Relaxed structures: NbSnS2Se2

Sheets with different numbers of (100) layers were taken from layered NbSnS2Se2, stacked as in the bulk. Indices refer to the conventional cell of the ordered crystal (P2/m). Each sheet stands free in vacuum, and its atoms and in-plane lattice relaxed.

A sheet of NbSnS2Se2 (P2/m), 1 layer, relaxed in PBE+D3(BJ) (VASP) (doubtful: the cell's symmetry or starting geometry may have kept it from a lower structure):
6
Lattice="3.5883 0 0 0 6.5126 0 0 0 16.1978" pbc="T T F"
Se 1.794 5.473 6.484
S 0 1.997 6.676
Nb 0 0 8.099
Sn 1.794 3.256 8.099
S 0 4.515 9.521
Se 1.794 1.039 9.714

A sheet of NbSnS2Se2 (P2/m), 2 layers, relaxed in PBE+D3(BJ) (VASP) (doubtful: the cells may differ in a second way, such as a distortion that only some of them made, so their differences needn't come from the stated change):
12
Lattice="3.5916 0 0 0 6.5302 0 0 0 21.9569" pbc="T T F"
Se 1.796 5.543 6.511
S 0 1.873 6.602
Sn 1.796 3.206 7.851
Nb 0 6.441 8.26
S 0 4.41 9.439
Se 1.796 1.096 9.701
Se 1.796 5.392 12.256
S 0 2.079 12.518
Nb 0 0.047 13.697
Sn 1.796 3.282 14.106
Se 1.796 0.945 15.446
S 0 4.615 15.355
